Relaxed structures: TaNbSb2

The amount of W in TaNbSb2 was varied, by putting it in place of one Ta atom in cells of 36 and 20 atoms. In each cell the atoms and the lattice relaxed.

TaNbSb2 (Imm2), relaxed in r2SCAN (GPAW):
{"group": "Imm2", "cell": {"a": 3.705, "b": 3.725, "c": 12.276}, "sites": [["Nb", "2a", 0, 0, 0.4987], ["Sb", "2a", 0, 0, 0.9185], ["Sb", "2b", 0, 0.5, 0.1685], ["Ta", "2b", 0, 0.5, 0.7491]]}

W substituting for Ta in TaNbSb2 (Imm2), 11.1% W, relaxed in PBEsol (VASP):
{"group": "Imm2", "cell": {"a": 11.079, "b": 11.111, "c": 12.043}, "sites": [["Nb", "2a", 0, 0, 0.8356], ["Nb", "4c", 0.1663, 0.5, 0.3362], ["Nb", "4d", 0, 0.3345, 0.8345], ["Nb", "8e", 0.1671, 0.1665, 0.3356], ["Sb", "2a", 0, 0, 0.4144], ["Sb", "2b", 0, 0.5, 0.1639], ["Sb", "4c", 0.1664, 0, 0.6648], ["Sb", "4c", 0.1671, 0.5, 0.9148], ["Sb", "4d", 0, 0.1672, 0.1648], ["Sb", "4d", 0, 0.334, 0.4144], ["Sb", "8e", 0.1656, 0.336, 0.6634], ["Sb", "8e", 0.1661, 0.1672, 0.9133], ["Ta", "4c", 0.1648, 0, 0.0841], ["Ta", "4d", 0, 0.1672, 0.586], ["Ta", "8e", 0.1675, 0.3328, 0.0854], ["W", "2b", 0, 0.5, 0.5833]]}

W substituting for Ta in TaNbSb2 (Imm2), 20% W, relaxed in PBEsol (VASP):
20
Lattice="0 -7.3805 -3.7022 0 3.6902 -7.4043 6.0081 -5.5353 1.851" pbc="T T T"
Nb 0.028 -1.845 -9.255
Sb 3.971 -5.519 -7.382
Sb 0.973 -3.692 -7.397
Sb 0.976 0.001 -7.407
Ta 3.017 -7.402 -5.564
W 3.003 -3.69 -5.553
Nb 0.032 -1.848 -5.56
Nb 0.028 1.846 -5.557
Nb 0.032 -5.533 -5.546
Ta 3.017 0.021 -5.542
Sb 3.977 -9.226 -3.702
Sb 0.976 -7.381 -3.7
Sb 3.97 -5.523 -3.733
Sb 0.973 -3.689 -3.709
Sb 3.971 -1.861 -3.725
Sb 0.951 0 -3.702
Ta 3.037 -7.371 -1.852
Ta 3.037 -3.7 -1.85
Nb 0.028 -1.846 -1.847
Sb 3.97 -5.548 0.031

W substituting for Ta in TaNbSb2 (Imm2), 20% W, relaxed in r2SCAN (GPAW):
20
Lattice="0 -7.4157 -3.7129 0 3.7075 -7.4251 6.1074 -5.5616 1.8561" pbc="T T T"
Nb 0.02 -1.854 -9.282
Sb 4.043 -5.544 -7.402
Sb 1 -3.707 -7.415
Sb 1.003 0.001 -7.426
Ta 3.062 -7.438 -5.581
Nb 0.019 -5.558 -5.562
W 3.046 -3.708 -5.569
Nb 0.019 -1.858 -5.576
Ta 3.062 0.022 -5.557
Nb 0.02 1.855 -5.569
Sb 4.047 -9.27 -3.713
Sb 1.003 -7.417 -3.712
Sb 4.041 -5.546 -3.745
Sb 1 -3.709 -3.723
Sb 4.043 -1.872 -3.737
Sb 0.979 0 -3.713
Ta 3.08 -7.404 -1.857
Ta 3.08 -3.719 -1.856
Nb 0.02 -1.855 -1.856
Sb 4.041 -5.577 0.032
